Relaxed structures: YAgCuIn

Films of YAgCuIn with (110) faces were cut to different thicknesses. Each has the bulk's composition, and bare surfaces. The in-plane lattice was held at the bulk's, and all atoms relaxed.

The (110) surface of YAgCuIn (F-43m), 4.8 Å film, relaxed in r2SCAN:
8
Lattice="6.7897 0 0 0 4.801 0 0 0 15.3773" pbc="T T F"
Ag 1.481 0 6.15
Cu 5.282 0 6.545
Y 3.472 2.401 6.643
In 6.739 2.401 6.674
Y 0.077 0 8.735
In 3.344 0 8.703
Cu 1.888 2.401 8.833
Ag 4.876 2.401 9.228

The (110) surface of YAgCuIn (F-43m), 4.8 Å film, relaxed in PBEsol:
8
Lattice="6.7241 0 0 0 4.7547 0 0 0 15.3773" pbc="T T F"
Ag 1.473 0 6.218
Cu 5.227 0 6.578
Y 3.435 2.377 6.606
In 6.675 2.377 6.71
In 3.313 0 8.667
Y 0.073 0 8.771
Cu 1.865 2.377 8.799
Ag 4.835 2.377 9.159

The (110) surface of YAgCuIn (F-43m), 7.1 Å film, relaxed in r2SCAN:
12
Lattice="6.7897 0 0 0 4.801 0 0 0 17.7547" pbc="T T F"
Ag 1.434 0 6.16
Y 3.365 2.401 6.471
In 6.748 2.401 6.539
Cu 5.231 0 6.646
Y 0.207 0 8.877
In 3.435 0 8.877
Cu 1.871 2.401 8.877
Ag 5.065 2.401 8.877
Cu 5.231 0 11.109
In 6.748 2.401 11.216
Y 3.365 2.401 11.284
Ag 1.434 0 11.595

The (110) surface of YAgCuIn (F-43m), 7.1 Å film, relaxed in PBEsol:
12
Lattice="6.7241 0 0 0 4.7547 0 0 0 17.7547" pbc="T T F"
Ag 1.508 0 6.289
Y 3.357 2.377 6.463
In 6.702 2.377 6.597
Cu 5.143 0 6.658
Y 0.129 0 8.877
In 3.352 0 8.877
Cu 1.847 2.377 8.877
Ag 4.957 2.377 8.877
Cu 5.143 0 11.096
In 6.702 2.377 11.158
Y 3.357 2.377 11.292
Ag 1.508 0 11.466

The (110) surface of YAgCuIn (F-43m), 9.5 Å film, relaxed in r2SCAN:
16
Lattice="6.7897 0 0 0 4.801 0 0 0 20.132" pbc="T T F"
Ag 1.561 0 6.344
Y 3.414 2.401 6.355
In 0 2.401 6.512
Cu 5.155 0 6.653
Cu 1.791 2.401 8.773
Ag 5.046 2.401 8.79
Y 0.036 0 8.916
In 3.365 0 8.857
Y 3.431 2.401 11.216
Ag 1.651 0 11.342
In 6.76 2.401 11.275
Cu 5.186 0 11.359
Cu 1.76 2.401 13.479
In 3.395 0 13.62
Y 0.019 0 13.777
Ag 4.956 2.401 13.788

The (110) surface of YAgCuIn (F-43m), 9.5 Å film, relaxed in PBEsol:
16
Lattice="6.7241 0 0 0 4.7547 0 0 0 20.132" pbc="T T F"
Ag 1.587 0 6.44
Y 3.392 2.377 6.352
In 0.007 2.377 6.535
Cu 5.082 0 6.701
Cu 1.779 2.377 8.746
Ag 4.979 2.377 8.777
Y 0.021 0 8.941
In 3.324 0 8.892
Y 3.383 2.377 11.191
In 6.686 2.377 11.24
Ag 1.617 0 11.355
Cu 5.141 0 11.386
Cu 1.72 2.377 13.431
In 3.37 0 13.597
Ag 4.949 2.377 13.692
Y 0.03 0 13.78
